Relaxed structures: Y8GeAs4S3

One point defect at a time was put into Y8GeAs4S3: As-on-S antisite; As vacancy (site 1 of 2); Y vacancy (next to 3 As, 1 Ge and 2 S). The perfect cell has 32 atoms. Its lattice was held, and the atoms relaxed.

Y8GeAs4S3 (R-3m), relaxed in r2SCAN:
{"group": "R-3m", "cell": {"a": 8.111, "c": 19.832}, "sites": [["As", "3b", 0, 0, 0.5], ["As", "9d", 0, 0.5, 0.5], ["Ge", "3a", 0, 0, 0], ["S", "9e", 0, 0.5, 0], ["Y", "6c", 0, 0, 0.2491], ["Y", "18h", 0.0024, 0.5012, 0.7496]]}

Y8GeAs4S3 (R-3m), relaxed in PBEsol:
{"group": "R-3m", "cell": {"a": 8.008, "c": 19.566}, "sites": [["As", "3b", 0, 0, 0.5], ["As", "9d", 0, 0.5, 0.5], ["Ge", "3a", 0, 0, 0], ["S", "9e", 0, 0.5, 0], ["Y", "6c", 0, 0, 0.25], ["Y", "18h", 0.0006, 0.5003, 0.7493]]}

A neutral As-on-S antisite in Y8GeAs4S3 (R-3m), 32-atom cell, relaxed in r2SCAN:
{"group": "C2/m", "cell": {"a": 14.049, "b": 8.111, "c": 14.026, "beta": 109.5}, "sites": [["As", "2c", 0, 0, 0.5], ["As", "4i", 0.2488, 0.5, 0.2486], ["As", "4i", 0.2494, 0, 0.2485], ["As", "8j", 0.0003, 0.2509, 0.7513], ["Ge", "2a", 0, 0, 0], ["Ge", "2d", 0, 0.5, 0.5], ["S", "2b", 0, 0.5, 0], ["S", "4e", 0.25, 0.25, 0], ["S", "4f", 0.25, 0.25, 0.5], ["Y", "4i", 0.1236, 0.5, 0.3754], ["Y", "4i", 0.124, 0, 0.3738], ["Y", "4i", 0.1241, 0, 0.8758], ["Y", "4i", 0.1246, 0.5, 0.8739], ["Y", "8j", 0.1241, 0.2484, 0.1241], ["Y", "8j", 0.1244, 0.2516, 0.6245]]}

A neutral As-on-S antisite in Y8GeAs4S3 (R-3m), 32-atom cell, relaxed in PBEsol:
{"group": "C2/m", "cell": {"a": 13.869, "b": 8.008, "c": 13.839, "beta": 109.52}, "sites": [["As", "2c", 0, 0, 0.5], ["As", "4i", 0.2491, 0.5, 0.2489], ["As", "4i", 0.2493, 0, 0.2481], ["As", "8j", 0.0002, 0.2508, 0.7511], ["Ge", "2a", 0, 0, 0], ["Ge", "2d", 0, 0.5, 0.5], ["S", "2b", 0, 0.5, 0], ["S", "4e", 0.25, 0.25, 0], ["S", "4f", 0.25, 0.25, 0.5], ["Y", "4i", 0.1248, 0.5, 0.3758], ["Y", "4i", 0.1249, 0.5, 0.8753], ["Y", "4i", 0.1249, 0, 0.3744], ["Y", "4i", 0.1253, 0, 0.8763], ["Y", "8j", 0.1243, 0.2502, 0.1234], ["Y", "8j", 0.1253, 0.2511, 0.6247]]}

A neutral As vacancy (site 1 of 2) in Y8GeAs4S3 (R-3m), 32-atom cell, relaxed in r2SCAN:
{"group": "R-3m", "cell": {"a": 8.111, "c": 39.664}, "sites": [["As", "3a", 0, 0, 0], ["As", "9d", 0, 0.5, 0.5], ["As", "9e", 0, 0.5, 0], ["Ge", "6c", 0, 0, 0.2494], ["S", "18h", 0.002, 0.501, 0.2496], ["Y", "6c", 0, 0, 0.1257], ["Y", "6c", 0, 0, 0.3746], ["Y", "18h", 0.0014, 0.5007, 0.375], ["Y", "18h", 0.0048, 0.5024, 0.8759]]}

A neutral As vacancy (site 1 of 2) in Y8GeAs4S3 (R-3m), 32-atom cell, relaxed in PBEsol:
{"group": "R-3m", "cell": {"a": 8.008, "c": 39.131}, "sites": [["As", "3b", 0, 0, 0.5], ["As", "9d", 0, 0.5, 0.5], ["As", "9e", 0, 0.5, 0], ["Ge", "6c", 0, 0, 0.2508], ["S", "18h", 0.0017, 0.5009, 0.7496], ["Y", "6c", 0, 0, 0.1249], ["Y", "6c", 0, 0, 0.3748], ["Y", "18h", 0.0002, 0.5001, 0.1248], ["Y", "18h", 0.0018, 0.5009, 0.3759]]}

A neutral Y vacancy (next to 3 As, 1 Ge and 2 S) in Y8GeAs4S3 (R-3m), 32-atom cell, relaxed in r2SCAN:
31
Lattice="-8.1112 0 0 4.0556 -7.0245 0 4.0556 -2.3415 13.2213" pbc="T T T"
S -0.005 -7.02 0.014
S -2.031 -3.51 0.003
S 2.021 -3.511 0.014
Y -4.055 -4.703 1.645
Y -6.094 -1.165 1.64
Y -2.01 -1.161 1.645
Y -0.004 -4.681 1.695
As -2.033 -5.875 3.311
As 2.026 -5.853 3.312
As -4.049 -2.346 3.307
As 0.016 -2.327 3.311
Y 0.017 -7.004 5.015
Y 4.006 -6.996 5.017
Y -2.001 -3.528 4.999
Y 2.018 -3.537 5.015
S 6.073 -8.189 6.617
S -3.99 -4.635 6.558
S -2.037 -1.251 6.558
Ge 0.045 -4.709 6.656
Y -2.041 -5.852 8.271
Y -4.069 -2.334 8.298
Y -0.008 -2.331 8.271
As 0.001 -7.012 9.896
As 4.041 -7.016 9.916
As -2.036 -3.508 9.918
As 2.018 -3.519 9.896
Y 2.007 -8.168 11.528
Y 6.082 -8.195 11.539
Y 0.037 -4.704 11.464
Y 4.021 -4.678 11.528
Ge -4.05 -2.345 13.217

A neutral Y vacancy (next to 3 As, 1 Ge and 2 S) in Y8GeAs4S3 (R-3m), 32-atom cell, relaxed in PBEsol:
31
Lattice="-8.0075 0 0 4.0038 -6.9347 0 4.0038 -2.3116 13.0438" pbc="T T T"
S -0.002 -6.926 0.002
S -2.008 -3.464 0.003
S 1.993 -3.47 0.002
Y -4.003 -4.629 1.616
Y -6.002 -1.158 1.609
Y -1.996 -1.154 1.616
Y -0.003 -4.621 1.651
As -2.002 -5.801 3.27
As 2.001 -5.778 3.267
As -3.986 -2.322 3.272
As 0.018 -2.3 3.27
Y 0.018 -6.94 4.942
Y -1.968 -3.487 4.944
Y 2.015 -3.48 4.942
Y 3.964 -6.912 4.957
S 5.995 -8.084 6.528
S -3.946 -4.582 6.483
S -2.009 -1.227 6.483
Ge 0.095 -4.678 6.621
Y -2.037 -5.784 8.157
Y -4.019 -2.303 8.169
Y -0.014 -2.278 8.157
As 0.02 -6.9 9.74
As 1.982 -3.502 9.74
As 3.953 -6.906 9.759
As -2.015 -3.46 9.786
Y 0.018 -4.634 11.348
Y 1.987 -8.059 11.388
Y 5.987 -8.079 11.375
Y 3.969 -4.626 11.388
Ge 4.001 -2.31 13.032
